Relaxed structures: Sn3GeO8

One point defect at a time was put into Sn3GeO8: O vacancy (site 1 of 3); Sn vacancy (site 1 of 2); Sn vacancy (site 2 of 2). The perfect cell has 24 atoms. Its lattice was held, and the atoms relaxed.

Sn3GeO8 (Immm), relaxed in PBEsol (GPAW):
{"group": "Immm", "cell": {"a": 6.256, "b": 6.616, "c": 6.638}, "sites": [["Ge", "2c", 0, 0, 0.5], ["O", "4g", 0, 0.1968, 0], ["O", "4h", 0, 0.2978, 0.5], ["O", "8m", 0.2336, 0, 0.3124], ["Sn", "2d", 0, 0.5, 0], ["Sn", "4e", 0.2494, 0, 0]]}

A neutral O vacancy (site 1 of 3) in Sn3GeO8 (Immm), 24-atom cell, relaxed in PBEsol (GPAW):
23
Lattice="0 6.2557 0 4.6784 0 4.6784 4.694 0 -4.6939" pbc="T T T"
Sn 4.661 1.557 -4.661
O 5.603 3.122 -3.693
O 5.585 6.249 -3.747
O 3.204 1.49 -3.204
O 3.222 4.813 -3.222
Ge 2.324 0.03 -2.324
Sn 2.332 3.16 -2.332
Sn 6.957 6.153 -2.278
O 6.162 1.7 -1.483
O 1.435 1.506 -1.435
O 1.449 4.81 -1.449
O 3.709 0.032 -0.943
O 8.371 3.122 -0.925
O 3.786 3.196 -0.916
O 8.425 6.249 -0.907
Sn 5.078 4.757 -0.4
Sn 4.682 1.598 -0.003
Sn 0 4.691 0
O 5.594 3.196 0.892
O 5.621 0.032 0.97
O 3.228 1.53 1.45
O 3.108 4.516 1.571
Ge 2.453 2.971 2.226

A neutral Sn vacancy (site 1 of 2) in Sn3GeO8 (Immm), 24-atom cell, spin-polarized, relaxed in PBEsol (GPAW):
{"group": "Pmmm", "cell": {"a": 6.256, "b": 6.616, "c": 6.638}, "sites": [["Ge", "1c", 0, 0, 0.5], ["Ge", "1f", 0.5, 0.5, 0], ["O", "2m", 0, 0.1996, 0], ["O", "2n", 0, 0.2962, 0.5], ["O", "2o", 0.5, 0.2004, 0], ["O", "2p", 0.5, 0.3034, 0.5], ["O", "4w", 0.2337, 0, 0.3131], ["O", "4x", 0.2797, 0.5, 0.1891], ["Sn", "1d", 0.5, 0, 0.5], ["Sn", "2i", 0.2479, 0, 0], ["Sn", "2l", 0.2465, 0.5, 0.5]]}

A neutral Sn vacancy (site 2 of 2) in Sn3GeO8 (Immm), 24-atom cell, spin-polarized, relaxed in PBEsol (GPAW):
23
Lattice="0 6.2557 0 4.6784 0 4.6784 4.694 0 -4.6939" pbc="T T T"
O 3.184 1.356 -3.184
O 3.225 4.73 -3.225
Sn 2.347 3.071 -2.347
Ge 2.347 6.155 -2.347
O 1.51 1.356 -1.51
O 6.144 1.712 -1.466
O 6.144 4.641 -1.466
O 1.469 4.73 -1.469
O 3.766 3.108 -0.928
O 3.744 6.224 -0.95
Sn 4.686 1.545 -0.008
Sn 0 4.73 0
Sn 4.686 4.67 -0.008
O 0.925 0.009 0.925
O 5.606 3.108 0.913
O 5.628 6.224 0.934
O 1.018 3.266 1.018
O 3.228 4.641 1.45
O 3.228 1.712 1.45
Sn 2.339 0.08 2.339
Ge 2.339 3.164 2.339
O 3.66 3.266 3.66
O 3.753 0.009 3.754
